Relaxed structures: Zr3Se4Te2

One point defect at a time was put into a sheet of Zr3Se4Te2: Se vacancy (site 1 of 2); Se vacancy (site 2 of 2). The perfect cell has 27 atoms. Its lattice was held, and the atoms relaxed.

A sheet of Zr3Se4Te2, relaxed in r2SCAN:
27
Lattice="2.2041 -11.4508 0 8.786 7.6287 0 0 0 16.7601" pbc="T T F"
Te 3.659 -7.212 6.504
Te 2.924 -3.395 6.504
Te 2.19 0.421 6.504
Se 6.651 -4.657 6.875
Se 9.487 -2.132 6.893
Se 5.917 -0.84 6.875
Se 8.752 1.685 6.893
Se 5.182 2.977 6.875
Se 8.017 5.502 6.893
Zr 1.469 -7.634 8.38
Zr 8.036 -6.37 8.392
Zr 4.424 -5.086 8.368
Zr 0.735 -3.817 8.38
Zr 7.301 -2.553 8.392
Zr 3.689 -1.269 8.368
Zr 0 0 8.38
Zr 6.566 1.264 8.392
Zr 2.954 2.548 8.368
Se 2.973 -9.324 9.867
Se 5.808 -6.799 9.885
Se 2.238 -5.507 9.867
Se 5.073 -2.982 9.885
Se 1.504 -1.69 9.867
Se 4.339 0.835 9.885
Te 8.801 -4.244 10.256
Te 8.066 -0.427 10.256
Te 7.331 3.39 10.256

A sheet of Zr3Se4Te2, relaxed in PBEsol:
27
Lattice="2.1391 -11.1134 0 8.5982 7.4176 0 0 0 16.7601" pbc="T T F"
Te 3.565 -6.997 6.487
Te 2.851 -3.293 6.487
Te 2.138 0.412 6.487
Se 6.479 -4.516 6.836
Se 5.766 -0.811 6.836
Se 5.052 2.893 6.836
Se 9.277 -2.056 6.851
Se 8.563 1.648 6.851
Se 7.85 5.353 6.851
Zr 1.426 -7.409 8.38
Zr 7.846 -6.173 8.374
Zr 4.317 -4.932 8.386
Zr 0.713 -3.704 8.38
Zr 7.133 -2.469 8.374
Zr 3.604 -1.227 8.386
Zr 0 0 8.38
Zr 6.42 1.236 8.374
Zr 2.891 2.477 8.386
Se 2.887 -9.049 9.909
Se 5.685 -6.589 9.924
Se 2.174 -5.344 9.909
Se 4.972 -2.885 9.924
Se 1.461 -1.64 9.909
Se 4.259 0.82 9.924
Te 8.599 -4.107 10.274
Te 7.886 -0.403 10.274
Te 7.173 3.302 10.274

A neutral Se vacancy (site 1 of 2) in a sheet of Zr3Se4Te2, 27-atom cell, relaxed in r2SCAN:
26
Lattice="2.2041 -11.4508 0 8.786 7.6287 0 0 0 16.7601" pbc="T T F"
Te 2.187 0.421 6.417
Te 3.573 -7.214 6.487
Te 2.844 -3.426 6.487
Se 6.654 -4.657 6.841
Se 9.496 -2.057 6.895
Se 5.974 -0.764 6.874
Se 5.263 2.927 6.874
Se 8.054 5.435 6.895
Zr 3.705 -1.266 8.241
Zr 2.971 2.551 8.241
Zr 4.442 -5.083 8.334
Zr 10.961 -3.828 8.279
Zr 8.018 -6.365 8.403
Zr 7.286 -2.564 8.403
Zr 1.688 -7.863 8.566
Zr 0.852 -3.523 8.566
Zr 6.267 1.206 8.617
Se 2.153 -5.523 9.755
Se 3.078 -9.447 9.941
Se 5.789 -6.809 9.861
Se 5.052 -2.979 9.861
Se 1.555 -1.536 9.941
Se 4.191 0.807 9.988
Te 8.813 -4.241 10.236
Te 8.09 -0.39 10.203
Te 7.367 3.365 10.203

A neutral Se vacancy (site 1 of 2) in a sheet of Zr3Se4Te2, 27-atom cell, relaxed in PBEsol:
26
Lattice="2.1391 -11.1134 0 8.5982 7.4176 0 0 0 16.7601" pbc="T T F"
Te 2.142 0.412 6.389
Te 3.463 -6.989 6.478
Te 2.76 -3.338 6.478
Se 6.484 -4.515 6.817
Se 9.275 -1.966 6.847
Se 5.829 -0.728 6.831
Se 5.142 2.84 6.831
Se 7.882 5.268 6.847
Zr 3.62 -1.23 8.242
Zr 2.905 2.486 8.242
Zr 10.706 -3.702 8.255
Zr 7.837 -6.177 8.397
Zr 4.344 -4.926 8.357
Zr 7.123 -2.469 8.397
Zr 1.615 -7.604 8.558
Zr 0.816 -3.453 8.558
Zr 6.158 1.185 8.601
Se 2.109 -5.357 9.835
Se 5.665 -6.608 9.905
Se 4.947 -2.874 9.905
Se 2.99 -9.168 9.954
Se 1.512 -1.491 9.954
Se 4.107 0.79 9.996
Te 8.629 -4.102 10.243
Te 7.904 -0.378 10.249
Te 7.199 3.285 10.249

A neutral Se vacancy (site 2 of 2) in a sheet of Zr3Se4Te2, 27-atom cell, relaxed in r2SCAN:
26
Lattice="2.2041 -11.4508 0 8.786 7.6287 0 0 0 16.7601" pbc="T T F"
Te 3.697 -7.242 6.474
Te 2.927 -3.395 6.49
Te 2.214 0.463 6.474
Se 9.489 -2.132 6.833
Se 6.688 -4.692 6.857
Se 5.938 -0.795 6.857
Se 8.673 1.699 6.899
Se 7.949 5.459 6.899
Zr 4.435 -5.082 8.347
Zr 7.296 -2.554 8.322
Zr 3.702 -1.269 8.347
Zr 10.236 0.015 8.292
Zr 8.776 7.603 8.292
Zr 0.746 -3.815 8.389
Zr 4.84 -8.964 8.473
Zr 8.13 -6.087 8.605
Zr 6.759 1.037 8.605
Se 5.867 -6.878 9.775
Se 2.252 -5.517 9.846
Se 1.512 -1.675 9.846
Se 4.364 0.931 9.775
Se 2.824 -9.352 9.931
Se 5.078 -2.981 9.877
Te 7.286 3.382 10.222
Te 8.851 -4.115 10.353
Te 8.16 -0.528 10.353

A neutral Se vacancy (site 2 of 2) in a sheet of Zr3Se4Te2, 27-atom cell, relaxed in PBEsol:
26
Lattice="2.1391 -11.1134 0 8.5982 7.4176 0 0 0 16.7601" pbc="T T F"
Te 3.625 -7.036 6.466
Te 2.844 -3.294 6.484
Te 2.181 0.47 6.466
Se 6.522 -4.574 6.816
Se 9.27 -2.057 6.777
Se 5.784 -0.74 6.816
Se 8.473 1.662 6.86
Se 7.771 5.306 6.86
Zr 7.114 -2.472 8.292
Zr 10.011 0.029 8.267
Zr 8.594 7.394 8.267
Zr 4.329 -4.928 8.359
Zr 0.727 -3.702 8.402
Zr 3.617 -1.227 8.359
Zr 4.764 -8.687 8.501
Zr 7.921 -5.941 8.583
Zr 6.576 1.048 8.583
Se 5.723 -6.65 9.863
Se 2.185 -5.366 9.885
Se 4.978 -2.884 9.915
Se 1.463 -1.615 9.885
Se 4.271 0.89 9.863
Se 2.751 -9.075 9.951
Te 8.649 -3.979 10.324
Te 7.98 -0.503 10.324
Te 7.141 3.295 10.266
